Relaxed structures: Sc4Sb2AsTe

In Sc4Sb2AsTe, one Sc atom in 16 (next to 2 As, 3 Sb and 1 Te) was replaced by Ti, Ga or W. All runs used one cell of 32 atoms, in which the atoms and the lattice relaxed.

Ti substituting for Sc (next to 2 As, 3 Sb and 1 Te) in Sc4Sb2AsTe (P2/m), 1 in 16, spin-polarized, relaxed in r2SCAN:
32
Lattice="4.7421 0 6.6763 -7.0744 8.1293 -0.0029 -7.0744 -8.1293 -0.0029" pbc="T T T"
Sb -7.069 -4.069 0.004
Sb -10.608 -2.04 0
Sb 0.003 0 0.002
Sb -10.608 2.04 0
Sb -7.069 4.069 0.004
Sc -6 -6.113 1.707
Sc -9.335 -4.103 1.743
Sc -5.988 -2.034 1.68
Sc -9.329 0 1.733
Sc -2.261 0 1.744
Sc -5.988 2.034 1.68
Sc -9.335 4.103 1.743
Sc -6 6.113 1.707
Te -4.699 -4.061 3.344
As -8.243 -2.041 3.332
As -1.162 -2.017 3.341
Te -4.7 0 3.34
As -8.243 2.041 3.332
As -1.162 2.017 3.341
Te -4.699 4.061 3.344
Te 2.347 0 3.372
Sc -0.07 -4.058 4.933
Sc -7.146 0 4.926
Ti -0.144 0 4.86
Sc -0.07 4.058 4.933
Sc -3.413 -6.097 4.993
Sc -3.377 -2.015 4.992
Sc -3.377 2.015 4.992
Sc -3.413 6.097 4.993
Sb 1.179 -1.986 6.638
Sb 1.179 1.986 6.638
Sb -2.299 0 6.671

Ti substituting for Sc (next to 2 As, 3 Sb and 1 Te) in Sc4Sb2AsTe (P2/m), 1 in 16, spin-polarized, relaxed in PBEsol:
32
Lattice="4.675 0 6.5798 -6.977 8.0185 -0.0009 -6.977 -8.0185 -0.0009" pbc="T T T"
Sb -6.974 -4.014 0.005
Sb -10.458 -2.016 0.008
Sb -10.458 2.016 0.008
Sb -6.974 4.014 0.005
Sc -5.912 -6.031 1.688
Sc -2.229 -3.947 1.732
Sc -5.908 -2.01 1.671
Sc -9.198 0 1.718
Sc -5.908 2.01 1.671
Sc -2.229 3.947 1.732
Sc -5.912 6.031 1.688
Sc -2.219 0 1.752
Te -4.636 -4.009 3.293
As -8.131 -2.018 3.281
As -1.134 -1.971 3.315
Te -4.641 0 3.291
Te 2.3 0 3.331
As -8.131 2.018 3.281
As -1.134 1.971 3.315
Te -4.636 4.009 3.293
Sc -7.049 0 4.849
Ti -0.145 0 4.786
Sc -3.362 -6.012 4.905
Sc -0.069 -4.004 4.856
Sc -3.35 -1.997 4.911
Sc -3.35 1.997 4.911
Sc -0.069 4.004 4.856
Sc -3.362 6.012 4.905
Sb 1.153 -1.936 6.53
Sb 1.153 1.936 6.53
Sb -2.255 0 6.56
Sb 4.673 0 6.578

Ga substituting for Sc (next to 2 As, 3 Sb and 1 Te) in Sc4Sb2AsTe (P2/m), 1 in 16, relaxed in r2SCAN:
32
Lattice="4.7631 0 6.7061 -7.1003 8.192 -0.0068 -7.1003 -8.192 -0.0068" pbc="T T T"
Sb -3.541 -2.056 -0.002
Sb 0.003 0 0.01
Sb -3.541 2.056 -0.002
Sc -6.028 -6.14 1.692
Sc -9.376 -4.056 1.733
Sc -5.998 -2.045 1.679
Sc -5.998 2.045 1.679
Sc -9.376 4.056 1.733
Sc -6.028 6.14 1.692
Sc -9.376 0 1.751
Sc -2.264 0 1.758
Te -4.721 -4.101 3.349
As -1.188 -2.109 3.318
As -8.264 -2.037 3.344
Te -11.809 0 3.348
As -8.264 2.037 3.344
As -1.188 2.109 3.318
Te -4.721 4.101 3.349
Te -4.71 0 3.352
Sc -0.074 -4.096 4.936
Sc -7.171 0 4.941
Sc -0.074 4.096 4.936
Sc -3.425 -6.147 5.016
Sc -3.409 -2.053 5.002
Ga -0.083 0 5.034
Sc -3.409 2.053 5.002
Sc -3.425 6.147 5.016
Sb -2.331 -4.092 6.697
Sb -5.895 -2.038 6.684
Sb -2.325 0 6.697
Sb -5.895 2.038 6.684
Sb -2.331 4.092 6.697

Ga substituting for Sc (next to 2 As, 3 Sb and 1 Te) in Sc4Sb2AsTe (P2/m), 1 in 16, relaxed in PBEsol:
32
Lattice="4.6977 0 6.6179 -7.005 8.078 -0.0051 -7.005 -8.078 -0.0051" pbc="T T T"
Sb -6.999 -4.032 -0.005
Sb -6.988 0 -0.002
Sb 0.005 0 0.01
Sb -6.999 4.032 -0.005
Sc -5.936 -6.053 1.673
Sc -9.254 -4.003 1.717
Sc -5.914 -2.022 1.677
Sc -9.251 0 1.743
Sc -2.234 0 1.745
Sc -5.914 2.022 1.677
Sc -9.254 4.003 1.717
Sc -5.936 6.053 1.673
Te -4.654 -4.045 3.308
As -1.161 -2.065 3.287
As -8.155 -2.013 3.3
Te -4.647 0 3.311
Te 2.342 0 3.334
As -8.155 2.013 3.3
As -1.161 2.065 3.287
Te -4.654 4.045 3.308
Sc -3.374 -6.058 4.943
Sc -0.069 -4.047 4.869
Sc -3.374 -2.024 4.932
Sc -7.075 0 4.869
Ga -0.122 0 4.914
Sc -3.374 2.024 4.932
Sc -0.069 4.047 4.869
Sc -3.374 6.058 4.943
Sb -5.814 -2.009 6.602
Sb 1.195 -2.005 6.601
Sb -5.814 2.009 6.602
Sb 1.195 2.005 6.601

W substituting for Sc (next to 2 As, 3 Sb and 1 Te) in Sc4Sb2AsTe (P2/m), 1 in 16, relaxed in r2SCAN:
32
Lattice="4.7236 0 6.6627 -7.0419 8.1237 -0.0063 -7.0419 -8.1237 -0.0063" pbc="T T T"
Sb -7.036 -4.063 0.012
Sb -10.544 -2.041 0.002
Sb 0.004 0 0.007
Sb -10.544 2.041 0.002
Sb -7.036 4.063 0.012
Sc -5.975 -6.133 1.727
Sc -5.939 -2.057 1.69
Sc -9.275 0 1.68
Sc -5.939 2.057 1.69
Sc -5.975 6.133 1.727
Sc -2.248 -3.983 1.755
Sc -2.248 3.983 1.755
Sc -2.181 0 1.862
As -1.153 -2.075 3.314
As -8.208 -2.037 3.314
Te -4.691 0 3.334
As -8.208 2.037 3.314
As -1.153 2.075 3.314
Te -4.666 -4.064 3.354
Te -4.666 4.064 3.354
Te 2.248 0 3.453
W -0.383 0 4.597
Sc -7.113 0 4.915
Sc -3.383 -6.088 4.992
Sc -0.042 -4.054 4.962
Sc -3.295 -1.977 4.956
Sc -3.295 1.977 4.956
Sc -0.042 4.054 4.962
Sc -3.383 6.088 4.992
Sb 1.128 -1.851 6.556
Sb -2.205 0 6.646
Sb 1.128 1.851 6.556

W substituting for Sc (next to 2 As, 3 Sb and 1 Te) in Sc4Sb2AsTe (P2/m), 1 in 16, relaxed in PBEsol:
32
Lattice="4.6693 0 6.5864 -6.9562 8.0072 -0.0096 -6.9562 -8.0072 -0.0096" pbc="T T T"
Sb -6.942 -4.001 0.016
Sb -10.421 -2.01 -0.003
Sb -13.906 0 -0.013
Sb -10.421 2.01 -0.003
Sb -6.942 4.001 0.016
Sc -5.904 -6.051 1.72
Sc -2.232 -3.92 1.721
Sc -5.867 -2.03 1.696
Sc -9.157 0 1.67
Sc -5.867 2.03 1.696
Sc -2.232 3.92 1.721
Sc -5.904 6.051 1.72
Sc -2.161 0 1.832
Te -4.605 -4.013 3.314
As -8.107 -2.019 3.266
As -1.15 -2.049 3.273
Te -4.626 0 3.297
As -8.107 2.019 3.266
As -1.15 2.049 3.273
Te -4.605 4.013 3.314
Te 2.245 0 3.422
W -0.338 0 4.529
Sc -7.027 0 4.836
Sc -3.325 -5.992 4.926
Sc -0.039 -3.988 4.891
Sc -3.277 -1.96 4.898
Sc -3.277 1.96 4.898
Sc -0.039 3.988 4.891
Sc -3.325 5.992 4.926
Sb 1.111 -1.793 6.468
Sb 1.111 1.793 6.468
Sb -2.16 0 6.564
